Computed properties of MoWTi2O8 (Cm)

This crystal was derived from HfWTi2O8 (Cm; itself made from TiO2 by substitution) by replacing Hf by Mo.

Structure relaxed by r2SCAN in our DFT code. Relaxed separately: LDA (VASP) and the machine-learned potential PET-MAD-S 1.6.

Computing times, on virtual CPUs of a shared Intel Xeon (Granite Rapids) server
Method | k-points | One run
r2SCAN (our DFT code) | 9×9×5 | 5.2 min on 2 CPUs
r2SCAN (GPAW) | 9×9×5 | not given
LDA (VASP) | 9×9×5 | not given
r2SCAN (our DFT code, second run) | 9×9×5 | 2.6 min on 2 CPUs
PET-MAD-S 1.6 | n/a | under 1 s on 1 CPU
One run is the wall time to compute the 12-atom cell from scratch, at fixed geometry with those k-points, plus any analysis of its bands, orbitals and charges, which differs between methods.

The density of states is a broadened average over interpolated bands, and can be 20% or more from the value at the Fermi level itself. Spin-orbit coupling is left out of the properties listed below, though the crystal holds W.

The crystal is monoclinic (Cm). Its primitive cell in extended XYZ format, in Å:
12
Lattice="-1.8819 -2.035 6.0926 1.8819 -2.035 6.0926 0 6.5165 -0.3956" pbc="T T T"
O 0 1.865 0.584
O 0 1.756 7.455
O 0 5.847 1.346
O 0 0.559 11.157
O 0 -0.8 8.905
O 0 -3.36 10.427
O 0 3.211 2.917
O 0 0.665 4.383
Ti 0 1.503 9.504
Ti 0 0.968 2.259
Mo 0 3.92 0.837
W 0 -1.455 10.966

Property | Method and value
Band gap (eV) | r2SCAN gives 0.49, LDA gives 0.00
Formation energy (eV/atom) | r2SCAN gives −2.669, LDA gives −2.851
Volume per atom (Å³) | r2SCAN gives 12.20, LDA gives 11.81, PET-MAD-S 1.6 gives 12.21
Bulk modulus (GPa) | PET-MAD-S 1.6 gives 170
Density of states within 0.4 eV of E_F (states/eV per atom) | LDA gives 0.23

In r2SCAN the gap is indirect; the valence edge is mainly Mo d and W d; the conduction edge is mainly Ti d, W d and Mo d.

At 0 K, PET-MAD-S 1.6 finds no imaginary vibration at the zone centre.